Relaxed structures: MgTi2O4

The amount of Mn in MgTi2O4 was varied, by putting it in place of one Ti atom in cells of 56 and 14 atoms. In each cell the atoms and the lattice relaxed.

MgTi2O4 (Fd-3m), spin-polarized, relaxed in HSE06 (our DFT code):
{"group": "Fd-3m", "origin": 2, "cell": {"a": 8.544}, "sites": [["Mg", "8a", 0.125, 0.125, 0.125], ["O", "32e", 0.0086, 0.0086, 0.7414], ["Ti", "16d", 0, 0, 0.5]]}

MgTi2O4 (Fd-3m), spin-polarized, relaxed in LDA (CP2K) (doubtful):
{"group": "Fd-3m", "origin": 2, "cell": {"a": 8.368}, "sites": [["Mg", "8a", 0.125, 0.125, 0.125], ["O", "32e", 0.009, 0.009, 0.741], ["Ti", "16d", 0, 0, 0.5]]}

Mn substituting for Ti in MgTi2O4 (Fd-3m), 6.25% Mn, spin-polarized, relaxed in r2SCAN (our DFT code) (doubtful):
{"group": "C2/m", "cell": {"a": 12.135, "b": 11.914, "c": 8.486, "beta": 90.29}, "sites": [["Mg", "4i", 0.1216, 0.5, 0.8851], ["Mg", "4i", 0.1233, 0, 0.8743], ["Mg", "8j", 0.124, 0.2498, 0.6299], ["Mn", "2c", 0, 0, 0.5], ["O", "4i", 0.0071, 0.5, 0.2526], ["O", "4i", 0.0129, 0, 0.2489], ["O", "4i", 0.2441, 0.5, 0.2611], ["O", "4i", 0.2499, 0.5, 0.7531], ["O", "8j", 0.0111, 0.2517, 0.2364], ["O", "8j", 0.1242, 0.3842, 0.4922], ["O", "8j", 0.1259, 0.1342, 0.0088], ["O", "8j", 0.1269, 0.3655, 0.0167], ["O", "8j", 0.1313, 0.121, 0.4874], ["O", "8j", 0.2403, 0.2513, 0.2409], ["Ti", "2d", 0, 0.5, 0.5], ["Ti", "4e", 0.25, 0.25, 0], ["Ti", "4g", 0, 0.2485, 0], ["Ti", "4i", 0.2452, 0, 0.4872], ["Ti", "8j", 0.1261, 0.3811, 0.257], ["Ti", "8j", 0.1307, 0.1194, 0.251]]}

Mn substituting for Ti in MgTi2O4 (Fd-3m), 6.25% Mn, spin-polarized, relaxed in PBEsol (our DFT code) (doubtful):
{"group": "C2/m", "cell": {"a": 11.961, "b": 11.893, "c": 8.433, "beta": 90.68}, "sites": [["Mg", "4i", 0.118, 0, 0.8816], ["Mg", "4i", 0.1296, 0.5, 0.8803], ["Mg", "8j", 0.1233, 0.244, 0.6293], ["Mn", "2c", 0, 0, 0.5], ["O", "4i", 0.0021, 0.5, 0.2541], ["O", "4i", 0.0188, 0, 0.2451], ["O", "4i", 0.2397, 0, 0.2561], ["O", "4i", 0.2481, 0, 0.7475], ["O", "8j", 0.0114, 0.2477, 0.238], ["O", "8j", 0.1225, 0.3783, 0.499], ["O", "8j", 0.1243, 0.137, 0.011], ["O", "8j", 0.1264, 0.3654, 0.0125], ["O", "8j", 0.1317, 0.1168, 0.4849], ["O", "8j", 0.2411, 0.252, 0.2376], ["Ti", "2d", 0, 0.5, 0.5], ["Ti", "4e", 0.25, 0.25, 0], ["Ti", "4g", 0, 0.2536, 0], ["Ti", "4i", 0.2384, 0.5, 0.4916], ["Ti", "8j", 0.1255, 0.3861, 0.2613], ["Ti", "8j", 0.1287, 0.1269, 0.2539]]}

Mn substituting for Ti in MgTi2O4 (Fd-3m), 6.25% Mn, spin-polarized, relaxed in HSE06 (our DFT code) (doubtful):
{"group": "C2/m", "cell": {"a": 12.078, "b": 12.062, "c": 8.546, "beta": 90.03}, "sites": [["Mg", "4i", 0.1232, 0.5, 0.1201], ["Mg", "4i", 0.1265, 0, 0.1243], ["Mg", "8j", 0.1266, 0.2481, 0.3743], ["Mn", "2d", 0, 0.5, 0.5], ["O", "4i", 0.0072, 0, 0.7415], ["O", "4i", 0.0163, 0.5, 0.7582], ["O", "4i", 0.2419, 0.5, 0.7394], ["O", "4i", 0.2431, 0, 0.7467], ["O", "8j", 0.0068, 0.2462, 0.7657], ["O", "8j", 0.1225, 0.116, 0.5172], ["O", "8j", 0.1255, 0.1304, 0.9833], ["O", "8j", 0.1291, 0.3622, 0.9934], ["O", "8j", 0.1341, 0.3794, 0.5098], ["O", "8j", 0.2373, 0.2508, 0.7573], ["Ti", "2c", 0, 0, 0.5], ["Ti", "4e", 0.25, 0.25, 0], ["Ti", "4g", 0, 0.2485, 0], ["Ti", "4i", 0.2466, 0.5, 0.4994], ["Ti", "8j", 0.1254, 0.375, 0.7482], ["Ti", "8j", 0.1257, 0.1208, 0.7521]]}

Mn substituting for Ti in MgTi2O4 (Fd-3m), 25% Mn, spin-polarized, relaxed in r2SCAN (our DFT code):
{"group": "R-3m", "cell": {"a": 5.956, "c": 15.096}, "sites": [["Mg", "6c", 0, 0, 0.3766], ["Mn", "3a", 0, 0, 0], ["O", "6c", 0, 0, 0.2434], ["O", "18h", 0.0194, 0.5097, 0.7592], ["Ti", "9d", 0, 0.5, 0.5]]}

Mn substituting for Ti in MgTi2O4 (Fd-3m), 25% Mn, spin-polarized, relaxed in PBEsol (our DFT code) (doubtful):
{"group": "R-3m", "cell": {"a": 5.94, "c": 14.966}, "sites": [["Mg", "6c", 0, 0, 0.3765], ["Mn", "3a", 0, 0, 0], ["O", "6c", 0, 0, 0.2426], ["O", "18h", 0.0209, 0.5104, 0.7589], ["Ti", "9d", 0, 0.5, 0.5]]}

Mn substituting for Ti in MgTi2O4 (Fd-3m), 25% Mn, spin-polarized, relaxed in LDA (CP2K) (doubtful):
{"group": "R-3m", "cell": {"a": 5.885, "c": 14.865}, "sites": [["Mg", "6c", 0, 0, 0.376], ["Mn", "3a", 0, 0, 0], ["O", "6c", 0, 0, 0.2421], ["O", "18h", 0.0233, 0.5116, 0.7582], ["Ti", "9d", 0, 0.5, 0.5]]}
